Tetragonal MoIr8 from first principles

The starting structure is a calculated one, made by putting other elements into a structure from the Materials Project or the Crystallography Open Database and relaxing it with the learned potential PET-OMat.

How was it computed?
We optimised the atoms and lattice with plane-wave r2SCAN in our DFT code, keeping the symmetry. We then ran the hybrid HSE06 (our DFT code) on the result. For comparison we relaxed it with PBEsol (our DFT code).

Computing times, on virtual CPUs of a shared AMD EPYC server
Method | k-points | One run
r2SCAN (our DFT code) | 9×9×9 | 89 s on 1 CPU
r2SCAN (VASP) | 9×9×9 | not given
PBEsol (our DFT code) | 9×9×9 | 52 s on 1 CPU
r2SCAN+SOC (our DFT code) | 9×9×9 | 1.7 min on 2 CPUs
HSE06 (our DFT code) | 9×9×9 | 54 s on 16 CPUs
PBEsol+DMFT (w2dynamics) | 10×10×10 | not given
One run is the wall time to compute the 9-atom cell from scratch, at fixed geometry with those k-points, plus any analysis of its bands, orbitals and charges, which differs between methods. DMFT's k-points and times are for primitive cells, which can have fewer atoms, and one run covers its bands and all the iterations of its loop.

HSE06 tends to make a metal's bands too wide and its moments too large, so a GGA is often nearer to measurement. The density of states is a broadened average over interpolated bands, and can be 20% or more from the value at the Fermi level itself.

Where are the atoms?
The crystal is tetragonal (I4/mmm). Its primitive cell in fractional coordinates:
a, b, c = 6.096, 6.096, 6.096 Å; α, β, γ = 95.72°, 95.72°, 143.21°
Mo 0 0 0
Ir 0.3371 0.3371 0.6743
Ir 0.6629 0.6629 0.3257
Ir 0.3371 0.6629 0
Ir 0.6629 0.3371 0
Ir 0 0.3319 0.3319
Ir 0 0.6681 0.6681
Ir 0.3319 0 0.3319
Ir 0.6681 0 0.6681

What does the calculation predict?
Formation energy (eV/atom): r2SCAN gives −0.154, PBEsol gives −0.148
Volume per atom (Å³): r2SCAN gives 14.31, PBEsol gives 14.14
Bulk modulus (GPa): PBEsol gives 376
Density of states at E_F (states/eV per atom): r2SCAN gives 0.74, HSE06 gives 0.58, PBEsol gives 0.78
Shear modulus (GPa): PBEsol gives 237
Debye temperature from elasticity (K): PBEsol gives 456

It has no band gap in r2SCAN, and the states at the Fermi level are mainly Ir d. It has none in HSE06 either. The machine-learned potential PET-MAD-S 1.6 disagrees on the bulk modulus, giving 272 GPa. Dynamical mean-field theory (PBEsol+DMFT in w2dynamics; U = 3.2 eV and J = 0.53 eV on Mo d) describes the paramagnet at 600 K. Such results depend on U and J. The paramagnet is a Fermi liquid. It has a mass enhancement of 1.0 and no large unscreened d moment.

What is known of its stability?
At 0 K, PBEsol finds no imaginary vibration at the zone centre.